Trigonal Mg2FePtO6 from first principles

This crystal was built from Ca2FePtO6 (R-3) by replacing Ca by Mg.

VASP relaxed the cell in r2SCAN, with PBE PAW potentials (O, Mg, Fe, Pt), a 520 eV cutoff, Gaussian smearing of 0.1 eV. A copy was also relaxed with PBEsol (Quantum ESPRESSO) and the machine-learned potential SevenNet-0.

Computing times, on virtual CPUs of a shared AMD EPYC server
Method | k-points | One run
r2SCAN (VASP) | 7×7×7 | not given
PBEsol (Quantum ESPRESSO) | 7×7×7 | 3.7 min on 8 CPUs
SevenNet-0 | n/a | under 1 s on 1 CPU
One run is the wall time to compute the 10-atom cell from scratch, at fixed geometry with those k-points, plus any analysis of its bands, orbitals and charges, which differs between methods.

r2SCAN tends to overstate a metal's moments. r2SCAN often misses the gap of magnetic compounds like this one. The density of states is a broadened average over interpolated bands, and can be 20% or more from the value at the Fermi level itself. The spins were started parallel, and another order may lie lower.

data_Mg2FePtO6
_symmetry_space_group_name_H-M 'R-3'
_symmetry_Int_Tables_number 148
_cell_length_a 5.181
_cell_length_b 5.181
_cell_length_c 13.39
_cell_angle_alpha 90
_cell_angle_beta 90
_cell_angle_gamma 120
loop_
_atom_site_label
_atom_site_fract_x
_atom_site_fract_y
_atom_site_fract_z
O1 0.0266 0.3112 0.089
Mg1 0 0 0.2052
Fe1 0 0 0
Pt1 0 0 0.5

Property | Method and value
Formation energy (eV/atom) | r2SCAN gives −1.752
Spin moment per atom (μB) | r2SCAN gives 0.40, PBEsol gives 0.20
Volume per atom (Å³) | r2SCAN gives 10.38, SevenNet-0 gives 11.03
Bulk modulus (GPa) | SevenNet-0 gives 140
Density of states at E_F (states/eV per atom) | r2SCAN gives 0.33, PBEsol gives 0.36

It has no band gap in r2SCAN, and the states at the Fermi level are mainly O p, Fe d and Pt d. The hybrid HSE06 in the program VASP has no result, as it failed a test of convergence. PBEsol+DMFT in the program w2dynamics has no result, as its self-consistent loop didn't settle.

At 0 K, SevenNet-0 finds no imaginary vibration in a supercell of 80 atoms.